Relaxed structures: Y2Ni4AlSi3

In Y2Ni4AlSi3, every Y atom was replaced by Sc, La, Nd or Dy. Each began in the structure of Y2Ni4AlSi3, and the atoms and the lattice relaxed within its symmetry.

Y2Ni4AlSi3 (P-4m2), relaxed in PBEsol (VASP):
{"group": "P-4m2", "cell": {"a": 3.93, "c": 9.556}, "sites": [["Al", "1c", 0.5, 0.5, 0.5], ["Ni", "1a", 0, 0, 0], ["Ni", "1b", 0.5, 0.5, 0], ["Ni", "2g", 0, 0.5, 0.6357], ["Si", "1d", 0, 0, 0.5], ["Si", "2g", 0, 0.5, 0.873], ["Y", "2g", 0, 0.5, 0.2457]]}

Y2Ni4AlSi3 (P-4m2), relaxed in r2SCAN-L (VASP):
{"group": "P-4m2", "cell": {"a": 3.946, "c": 9.639}, "sites": [["Al", "1c", 0.5, 0.5, 0.5], ["Ni", "1a", 0, 0, 0], ["Ni", "1b", 0.5, 0.5, 0], ["Ni", "2g", 0, 0.5, 0.6358], ["Si", "1d", 0, 0, 0.5], ["Si", "2g", 0, 0.5, 0.8727], ["Y", "2g", 0, 0.5, 0.2466]]}

Y2Ni4AlSi3 (P-4m2), relaxed in vdW-DF-cx (SIESTA):
{"group": "P-4m2", "cell": {"a": 3.948, "c": 9.615}, "sites": [["Al", "1c", 0.5, 0.5, 0.5], ["Ni", "1a", 0, 0, 0], ["Ni", "1b", 0.5, 0.5, 0], ["Ni", "2g", 0, 0.5, 0.6359], ["Si", "1d", 0, 0, 0.5], ["Si", "2g", 0, 0.5, 0.8721], ["Y", "2g", 0, 0.5, 0.2455]]}

Sc2Ni4AlSi3 (P-4m2), relaxed in BEEF-vdW (VASP):
{"group": "P-4m2", "cell": {"a": 3.829, "c": 9.736}, "sites": [["Al", "1c", 0.5, 0.5, 0.5], ["Ni", "1a", 0, 0, 0], ["Ni", "1b", 0.5, 0.5, 0], ["Ni", "2g", 0, 0.5, 0.6406], ["Sc", "2g", 0, 0.5, 0.2453], ["Si", "1d", 0, 0, 0.5], ["Si", "2g", 0, 0.5, 0.8681]]}

La2Ni4AlSi3 (P-4m2), relaxed in PBEsol (VASP):
{"group": "P-4m2", "cell": {"a": 4.066, "c": 9.676}, "sites": [["Al", "1c", 0.5, 0.5, 0.5], ["La", "2g", 0, 0.5, 0.2459], ["Ni", "1a", 0, 0, 0], ["Ni", "1b", 0.5, 0.5, 0], ["Ni", "2g", 0, 0.5, 0.6329], ["Si", "1d", 0, 0, 0.5], ["Si", "2g", 0, 0.5, 0.8784]]}

La2Ni4AlSi3 (P-4m2), relaxed in BEEF-vdW (VASP):
{"group": "P-4m2", "cell": {"a": 4.123, "c": 9.824}, "sites": [["Al", "1c", 0.5, 0.5, 0.5], ["La", "2g", 0, 0.5, 0.246], ["Ni", "1a", 0, 0, 0], ["Ni", "1b", 0.5, 0.5, 0], ["Ni", "2g", 0, 0.5, 0.6329], ["Si", "1d", 0, 0, 0.5], ["Si", "2g", 0, 0.5, 0.8787]]}

La2Ni4AlSi3 (P-4m2), relaxed in vdW-DF-cx (SIESTA):
{"group": "P-4m2", "cell": {"a": 4.086, "c": 9.715}, "sites": [["Al", "1c", 0.5, 0.5, 0.5], ["La", "2g", 0, 0.5, 0.2458], ["Ni", "1a", 0, 0, 0], ["Ni", "1b", 0.5, 0.5, 0], ["Ni", "2g", 0, 0.5, 0.6328], ["Si", "1d", 0, 0, 0.5], ["Si", "2g", 0, 0.5, 0.877]]}

Nd2Ni4AlSi3 (P-4m2), spin-polarized, relaxed in BEEF-vdW (VASP):
{"group": "P-4m2", "cell": {"a": 4.046, "c": 9.856}, "sites": [["Al", "1c", 0.5, 0.5, 0.5], ["Nd", "2g", 0, 0.5, 0.2466], ["Ni", "1a", 0, 0, 0], ["Ni", "1b", 0.5, 0.5, 0], ["Ni", "2g", 0, 0.5, 0.635], ["Si", "1d", 0, 0, 0.5], ["Si", "2g", 0, 0.5, 0.8766]]}

Nd2Ni4AlSi3 (P-4m2), spin-polarized, relaxed in r2SCAN (VASP):
{"group": "P-4m2", "cell": {"a": 4.012, "c": 9.747}, "sites": [["Al", "1c", 0.5, 0.5, 0.5], ["Nd", "2g", 0, 0.5, 0.2471], ["Ni", "1a", 0, 0, 0], ["Ni", "1b", 0.5, 0.5, 0], ["Ni", "2g", 0, 0.5, 0.6345], ["Si", "1d", 0, 0, 0.5], ["Si", "2g", 0, 0.5, 0.8768]]}

Sc2Ni4AlSi3 (P-4m2), held on the lattice of Y2Ni4AlSi3, relaxed in PBEsol (VASP):
{"group": "P-4m2", "cell": {"a": 3.93, "c": 9.555}, "sites": [["Al", "1c", 0.5, 0.5, 0.5], ["Ni", "1a", 0, 0, 0], ["Ni", "1b", 0.5, 0.5, 0], ["Ni", "2g", 0, 0.5, 0.6374], ["Sc", "2g", 0, 0.5, 0.2436], ["Si", "1d", 0, 0, 0.5], ["Si", "2g", 0, 0.5, 0.8712]]}

Sc2Ni4AlSi3 (P-4m2), held on the lattice of Y2Ni4AlSi3, relaxed in BEEF-vdW (VASP):
{"group": "P-4m2", "cell": {"a": 3.974, "c": 9.689}, "sites": [["Al", "1c", 0.5, 0.5, 0.5], ["Ni", "1a", 0, 0, 0], ["Ni", "1b", 0.5, 0.5, 0], ["Ni", "2g", 0, 0.5, 0.638], ["Sc", "2g", 0, 0.5, 0.2439], ["Si", "1d", 0, 0, 0.5], ["Si", "2g", 0, 0.5, 0.8709]]}

Sc2Ni4AlSi3 (P-4m2), held on the lattice of Y2Ni4AlSi3, relaxed in r2SCAN (VASP):
{"group": "P-4m2", "cell": {"a": 3.949, "c": 9.602}, "sites": [["Al", "1c", 0.5, 0.5, 0.5], ["Ni", "1a", 0, 0, 0], ["Ni", "1b", 0.5, 0.5, 0], ["Ni", "2g", 0, 0.5, 0.6374], ["Sc", "2g", 0, 0.5, 0.2447], ["Si", "1d", 0, 0, 0.5], ["Si", "2g", 0, 0.5, 0.8714]]}
